Relaxed structures: HfW3N2

One point defect at a time was put into HfW3N2: N vacancy (next to 4 Hf and 2 W); W vacancy (site 2 of 3); W vacancy (site 3 of 3). The perfect cell has 24 atoms. Its lattice was held, and the atoms relaxed.

A neutral N vacancy (next to 4 Hf and 2 W) in HfW3N2 (P4mm), 24-atom cell, relaxed in r2SCAN:
{"group": "I4mm", "cell": {"a": 6.211, "c": 15.643}, "sites": [["Hf", "8c", 0.2484, 0.2484, 0.8307], ["N", "2a", 0, 0, 0.8088], ["N", "4b", 0, 0.5, 0.3082], ["N", "8c", 0.248, 0.248, 0.186], ["W", "2a", 0, 0, 0.1694], ["W", "2a", 0, 0, 0.4526], ["W", "2a", 0, 0, 0.6694], ["W", "2a", 0, 0, 0.9542], ["W", "4b", 0, 0.5, 0.1673], ["W", "4b", 0, 0.5, 0.4538], ["W", "8c", 0.2496, 0.2496, 0.5527]]}

A neutral N vacancy (next to 4 Hf and 2 W) in HfW3N2 (P4mm), 24-atom cell, relaxed in PBEsol:
{"group": "I4mm", "cell": {"a": 6.187, "c": 15.532}, "sites": [["Hf", "8c", 0.2489, 0.2489, 0.8297], ["N", "2a", 0, 0, 0.8097], ["N", "4b", 0, 0.5, 0.3089], ["N", "8c", 0.2484, 0.2484, 0.1854], ["W", "2a", 0, 0, 0.1714], ["W", "2a", 0, 0, 0.4525], ["W", "2a", 0, 0, 0.6713], ["W", "2a", 0, 0, 0.9536], ["W", "4b", 0, 0.5, 0.1689], ["W", "4b", 0, 0.5, 0.4532], ["W", "8c", 0.2496, 0.2496, 0.5525]]}

A neutral W vacancy (site 2 of 3) in HfW3N2 (P4mm), 24-atom cell, relaxed in r2SCAN:
{"group": "I4mm", "cell": {"a": 6.211, "c": 15.643}, "sites": [["Hf", "8c", 0.2469, 0.2469, 0.3333], ["N", "2a", 0, 0, 0.3058], ["N", "2a", 0, 0, 0.8098], ["N", "4b", 0, 0.5, 0.311], ["N", "8c", 0.2494, 0.2494, 0.1843], ["W", "2a", 0, 0, 0.1647], ["W", "2a", 0, 0, 0.6679], ["W", "2a", 0, 0, 0.9561], ["W", "4b", 0, 0.5, 0.1682], ["W", "4b", 0, 0.5, 0.4566], ["W", "8c", 0.2442, 0.2442, 0.5502]]}

A neutral W vacancy (site 2 of 3) in HfW3N2 (P4mm), 24-atom cell, relaxed in PBEsol:
{"group": "I4mm", "cell": {"a": 6.187, "c": 15.532}, "sites": [["Hf", "8c", 0.2468, 0.2468, 0.3325], ["N", "2a", 0, 0, 0.3057], ["N", "2a", 0, 0, 0.8103], ["N", "4b", 0, 0.5, 0.3117], ["N", "8c", 0.2492, 0.2492, 0.184], ["W", "2a", 0, 0, 0.1652], ["W", "2a", 0, 0, 0.6696], ["W", "2a", 0, 0, 0.9556], ["W", "4b", 0, 0.5, 0.1698], ["W", "4b", 0, 0.5, 0.4557], ["W", "8c", 0.2435, 0.2435, 0.5499]]}

A neutral W vacancy (site 3 of 3) in HfW3N2 (P4mm), 24-atom cell, relaxed in r2SCAN:
{"group": "I4mm", "cell": {"a": 6.211, "c": 15.643}, "sites": [["Hf", "8c", 0.2469, 0.2469, 0.8282], ["N", "2a", 0, 0, 0.3111], ["N", "2a", 0, 0, 0.8186], ["N", "4b", 0, 0.5, 0.3095], ["N", "8c", 0.2386, 0.2386, 0.1846], ["W", "2a", 0, 0, 0.1636], ["W", "2a", 0, 0, 0.455], ["W", "2a", 0, 0, 0.9607], ["W", "4b", 0, 0.5, 0.1669], ["W", "4b", 0, 0.5, 0.4556], ["W", "8c", 0.2475, 0.2475, 0.5516]]}

A neutral W vacancy (site 3 of 3) in HfW3N2 (P4mm), 24-atom cell, relaxed in PBEsol:
{"group": "I4mm", "cell": {"a": 6.187, "c": 15.532}, "sites": [["Hf", "8c", 0.2469, 0.2469, 0.8274], ["N", "2a", 0, 0, 0.3104], ["N", "2a", 0, 0, 0.8193], ["N", "4b", 0, 0.5, 0.3102], ["N", "8c", 0.2419, 0.2419, 0.1841], ["W", "2a", 0, 0, 0.1654], ["W", "2a", 0, 0, 0.4537], ["W", "2a", 0, 0, 0.9609], ["W", "4b", 0, 0.5, 0.1693], ["W", "4b", 0, 0.5, 0.455], ["W", "8c", 0.247, 0.247, 0.5516]]}
